Crystal record: Sc2AgAl (F-43m)

This crystal was modelled from Li2AgAl (F-43m) by replacing Li by Sc.

VASP relaxed the cell in PBE, with PBE PAW potentials (Al, Sc_sv, Ag), a 520 eV cutoff, Gaussian smearing of 0.1 eV. A copy was also relaxed with the machine-learned potential PET-MAD-S 1.6.

Computing times, on virtual CPUs of a shared server
Method | k-points | One run
PBE (VASP) | 10×10×10 | 76 s on 1 CPU
SCAN (VASP) | 10×10×10 | 2.9 min on 4 CPUs
PET-MAD-S 1.6 | n/a | under 1 s on 1 CPU
One run is the wall time to compute the 4-atom cell from scratch, at fixed geometry with those k-points, plus any analysis of its bands, orbitals and charges, which differs between methods.

A machine-learned potential finds that this structure, once disturbed, distorts and gains at least 204 meV per atom. The plasma energy is the unscreened one, from the bands' slopes on the Fermi surface, which was sampled on a fine grid of its own, and not on the k-mesh. It is not the plasmon's energy, which is shifted by transitions between bands. Among metals that have been measured, Drude fits to optical data mostly come within 10% of such values for simple and noble metals. They are up to about 40% lower for transition metals and their compounds, and lower still for strongly correlated ones. The product ρλ of resistivity and mean free path follows from the Fermi surface alone, which was sampled on a fine grid of its own, and not on the k-mesh. It assumes one mean free path λ for all electrons, and gives neither ρ nor λ by itself. The smaller it is, the less resistivity a thin film's or wire's surfaces add. As a guide to real films it is rough: among metals that have been measured, fits to resistivity against thickness match it for some, and are larger for most, at times tenfold.

The crystal is cubic (F-43m). Its primitive cell in extended XYZ format, in Å:
4
Lattice="0 3.4126 3.4126 3.4126 0 3.4126 3.4126 3.4126 0" pbc="T T T"
Sc 5.119 5.119 5.119
Sc 3.413 3.413 3.413
Al 0 0 0
Ag 1.706 1.706 1.706

Method | Formation energy (eV/atom) | Volume per atom (Å³) | Drude plasma energy (mean over directions), in eV | Resistivity times mean free path, ρλ (mean over directions), in 10⁻¹⁶ Ω m²
PBE | −0.083 | 19.87 | 2.44 | 21.94
PET-MAD-S 1.6 | −0.093 | 19.19 | n/a | n/a

It has no band gap in PBE, and the states at the Fermi level are mainly Sc d.

At 0 K, PBE finds almost no stiffness against one strain.